Crystal record: W2TeO9 (Imma)

W2TeO9 was built from W2MoO9 (Cmmm; itself made from WO3 by substitution) by replacing Mo by Te, then rearranging the Te and W atoms into a pattern of space group Imma.

Method
Structure relaxed by PBE in a DFT program. Also run on that structure: the hybrid HSEsol and r2SCAN. Relaxed separately: the machine-learned potential PET-OMat-S.

Computing times, on virtual CPUs of a shared Intel Xeon (Granite Rapids) server
Method | k-points | One run
PBE | 3×3×3 | 1.7 min on 1 CPU
r2SCAN | 3×3×3 | 2.7 min on 2 CPUs
HSEsol | 2×2×2 | 5.1 min on 1 CPU
PET-OMat-S | n/a | under 1 s on 1 CPU
One run is the wall time to compute the 24-atom cell from scratch, at fixed geometry with those k-points, plus any analysis of its bands, orbitals and charges, which differs between methods.

Spin-orbit coupling is left out of the properties listed below, though the crystal holds Te and W.

Structure
data_W2TeO9
_symmetry_space_group_name_H-M 'Imma'
_symmetry_Int_Tables_number 74
_cell_length_a 7.65
_cell_length_b 12.845
_cell_length_c 7.394
_cell_angle_alpha 90
_cell_angle_beta 90
_cell_angle_gamma 90
loop_
_atom_site_label
_atom_site_fract_x
_atom_site_fract_y
_atom_site_fract_z
O1 0 0.1432 0.0746
O2 0 0.1452 0.4385
O3 0 0.5409 0.2493
O4 0.25 0.25 0.25
O5 0.2473 0 0
W1 0 0.25 0.2512
Te1 0 0 0.5
W2 0 0 0

Te has 6 O at 1.92 to 1.93 Å; W has 6 O at 1.89 to 1.93 Å.

Properties
Band gap (eV): PBE gives 1.57, HSEsol gives 2.78, r2SCAN gives 1.97
Formation energy (eV/atom): PBE gives −1.668
Volume per atom (Å³): PBE gives 15.14, PET-OMat-S gives 15.37
Harmonic-mean electron mass (m_e): PBE gives 0.519

In PBE the gap is direct in this ordered cell; the valence edge is mainly O p; the conduction edge is mainly O p, Te s and W d.

Stability
At 0 K, PET-OMat-S finds it unstable, with imaginary vibration at the zone centre (down to 84i cm⁻¹).